Relaxed structures: RbN3

Biaxial strain was applied to RbN3 in the (100) plane. Positive strain is tensile. The atoms and the rest of the lattice relaxed, so that the only stress is the imposed one.

RbN3 (P4/mmm), relaxed in r2SCAN (VASP):
{"group": "P4/mmm", "cell": {"a": 3.74, "c": 5.572}, "sites": [["N", "1a", 0, 0, 0], ["N", "2g", 0, 0, 0.2122], ["Rb", "1d", 0.5, 0.5, 0.5]]}

RbN3 (P4/mmm), relaxed in r2SCAN+D3(BJ) (VASP):
{"group": "P4/mmm", "cell": {"a": 3.7, "c": 5.561}, "sites": [["N", "1a", 0, 0, 0], ["N", "2g", 0, 0, 0.2125], ["Rb", "1d", 0.5, 0.5, 0.5]]}

RbN3 (P4/mmm), -1.5% biaxial strain in the (100) plane, relaxed in r2SCAN (VASP):
{"group": "Pmmm", "cell": {"a": 3.683, "b": 3.779, "c": 5.489}, "sites": [["N", "1a", 0, 0, 0], ["N", "2q", 0, 0, 0.2153], ["Rb", "1h", 0.5, 0.5, 0.5]]}

RbN3 (P4/mmm), -1.5% biaxial strain in the (100) plane, relaxed in PBEsol (Quantum ESPRESSO):
{"group": "Pmmm", "cell": {"a": 3.665, "b": 3.754, "c": 5.454}, "sites": [["N", "1a", 0, 0, 0], ["N", "2q", 0, 0, 0.2171], ["Rb", "1h", 0.5, 0.5, 0.5]]}

RbN3 (P4/mmm), -1.5% biaxial strain in the (100) plane, relaxed in r2SCAN+D3(BJ) (VASP):
{"group": "Pmmm", "cell": {"a": 3.645, "b": 3.742, "c": 5.477}, "sites": [["N", "1a", 0, 0, 0], ["N", "2q", 0, 0, 0.2156], ["Rb", "1h", 0.5, 0.5, 0.5]]}

RbN3 (P4/mmm), +1.5% biaxial strain in the (100) plane, relaxed in r2SCAN (VASP) (doubtful):
{"group": "Pmmm", "cell": {"a": 3.707, "b": 3.796, "c": 5.656}, "sites": [["N", "1a", 0, 0, 0], ["N", "2q", 0, 0, 0.2091], ["Rb", "1h", 0.5, 0.5, 0.5]]}

RbN3 (P4/mmm), +1.5% biaxial strain in the (100) plane, relaxed in PBEsol (Quantum ESPRESSO):
{"group": "Pmmm", "cell": {"a": 3.694, "b": 3.776, "c": 5.62}, "sites": [["N", "1a", 0, 0, 0], ["N", "2q", 0, 0, 0.2109], ["Rb", "1h", 0.5, 0.5, 0.5]]}

RbN3 (P4/mmm), +1.5% biaxial strain in the (100) plane, relaxed in r2SCAN+D3(BJ) (VASP):
{"group": "Pmmm", "cell": {"a": 3.668, "b": 3.756, "c": 5.644}, "sites": [["N", "1a", 0, 0, 0], ["N", "2q", 0, 0, 0.2095], ["Rb", "1h", 0.5, 0.5, 0.5]]}

RbN3 (P4/mmm), +3% biaxial strain in the (100) plane, relaxed in r2SCAN (VASP) (doubtful):
{"group": "Pmmm", "cell": {"a": 3.681, "b": 3.852, "c": 5.74}, "sites": [["N", "1a", 0, 0, 0], ["N", "2q", 0, 0, 0.2061], ["Rb", "1h", 0.5, 0.5, 0.5]]}

RbN3 (P4/mmm), +3% biaxial strain in the (100) plane, relaxed in PBEsol (Quantum ESPRESSO):
{"group": "Pmmm", "cell": {"a": 3.673, "b": 3.832, "c": 5.703}, "sites": [["N", "1a", 0, 0, 0], ["N", "2q", 0, 0, 0.2079], ["Rb", "1h", 0.5, 0.5, 0.5]]}

RbN3 (P4/mmm), +3% biaxial strain in the (100) plane, relaxed in r2SCAN+D3(BJ) (VASP):
{"group": "Pmmm", "cell": {"a": 3.64, "b": 3.812, "c": 5.728}, "sites": [["N", "1a", 0, 0, 0], ["N", "2q", 0, 0, 0.2065], ["Rb", "1h", 0.5, 0.5, 0.5]]}

RbN3 (P4/mmm), +3% biaxial strain in the (100) plane, other dimensions held, relaxed in r2SCAN (VASP):
{"group": "Pmmm", "cell": {"a": 3.74, "b": 3.852, "c": 5.74}, "sites": [["N", "1a", 0, 0, 0], ["N", "2q", 0, 0, 0.2062], ["Rb", "1h", 0.5, 0.5, 0.5]]}

RbN3 (P4/mmm), +3% biaxial strain in the (100) plane, other dimensions held, relaxed in PBEsol (Quantum ESPRESSO):
{"group": "Pmmm", "cell": {"a": 3.721, "b": 3.832, "c": 5.703}, "sites": [["N", "1a", 0, 0, 0], ["N", "2q", 0, 0, 0.2079], ["Rb", "1h", 0.5, 0.5, 0.5]]}

RbN3 (P4/mmm), +3% biaxial strain in the (100) plane, other dimensions held, relaxed in r2SCAN+D3(BJ) (VASP):
{"group": "Pmmm", "cell": {"a": 3.701, "b": 3.812, "c": 5.728}, "sites": [["N", "1a", 0, 0, 0], ["N", "2q", 0, 0, 0.2065], ["Rb", "1h", 0.5, 0.5, 0.5]]}
